Relaxed structures: MnRhNi6

In MnRhNi6, every Ni atom was replaced by Cu, Pd or Ir. Each began in the structure of MnRhNi6, and the atoms and the lattice relaxed within its symmetry.

MnRhPd6 (Fmmm), held on the lattice of MnRhNi6, spin-polarized, relaxed in PBEsol (VASP):
{"group": "Fmmm", "cell": {"a": 4.995, "b": 7.081, "c": 10.042}, "sites": [["Mn", "4a", 0, 0, 0], ["Pd", "8i", 0, 0, 0.2477], ["Pd", "16j", 0.25, 0.25, 0.1225], ["Rh", "4b", 0, 0, 0.5]]}
